Relaxed structures: GaTeCl

One point defect at a time was put into GaTeCl: Te interstitial; H interstitial. The perfect cell has 24 atoms. Its lattice was held, and the atoms relaxed.

GaTeCl (Pnnm), relaxed in PBE+D3(BJ) (GPAW):
{"group": "Pnnm", "cell": {"a": 5.822, "b": 14.219, "c": 4.096}, "sites": [["Cl", "4g", 0.2379, 0.9274, 0.5], ["Ga", "4g", 0.0029, 0.3113, 0], ["Te", "4g", 0.2279, 0.15, 0]]}

A neutral Te interstitial in GaTeCl (Pnnm), 24-atom cell, relaxed in PBE+D3(BJ) (GPAW):
25
Lattice="-5.8223 0 -4.0964 5.8223 0 -4.0964 0 -14.2192 0" pbc="T T T"
Ga -0.058 -10.008 -8.111
Cl -1.432 -13.308 -6.255
Te 1.64 -4.853 -6.307
Cl 1.41 -1.003 -6.299
Te -1.75 -9.503 -6.168
Te 1.544 -8.014 -4.486
Cl 4.444 -6.02 -4.272
Ga 0.027 -4.297 -4.264
Te 4.578 -2.007 -4.272
Te 1.261 -12.341 -4.239
Ga -0.043 -10.058 -4.222
Cl -1.512 -5.922 -4.194
Te -1.238 -1.987 -4.239
Te -4.528 -12.245 -4.12
Cl -4.424 -8.358 -3.257
Ga 2.77 -11.758 -2.162
Te 1.69 -4.709 -2.227
Ga -2.835 -2.592 -2.215
Ga 2.989 -2.451 -2.204
Cl -1.361 -13.267 -2.137
Ga -2.909 -11.643 -2.095
Te -1.493 -9.416 -2.078
Cl 1.289 -7.839 -2.08
Cl 1.41 -0.875 -2.144
Ga 0.055 -4.303 -0.169

A neutral H interstitial in GaTeCl (Pnnm), 24-atom cell, relaxed in PBE+D3(BJ) (GPAW):
25
Lattice="-5.8223 0 -4.0964 5.8223 0 -4.0964 0 -14.2192 0" pbc="T T T"
Te -1.441 -9.204 -6.267
Cl 1.401 -1.045 -6.312
Te 1.602 -4.945 -6.228
Cl -1.204 -13.117 -6.041
Cl -4.362 -8.1 -4.539
Te -4.448 -12.026 -4.252
Cl -1.497 -6.021 -4.159
Cl 4.305 -5.994 -4.168
Ga 0.016 -4.376 -4.173
Te -1.26 -2.077 -4.16
Te 4.497 -2.034 -4.174
Te 1.608 -12.421 -4.123
Ga -0.319 -10.417 -4.041
Cl 1.288 -8.205 -3.768
Cl -1.315 -13.101 -2.359
H 1.335 -8.15 -2.41
Ga 3.066 -11.495 -2.171
Ga -2.943 -11.554 -2.102
Te 1.609 -4.875 -2.106
Ga -2.881 -2.66 -2.136
Ga 2.946 -2.604 -2.101
Te -1.82 -9.2 -2.002
Cl 1.404 -0.998 -1.994
Ga -0.046 -9.822 -0.175
Ga -0.012 -4.335 -0.065
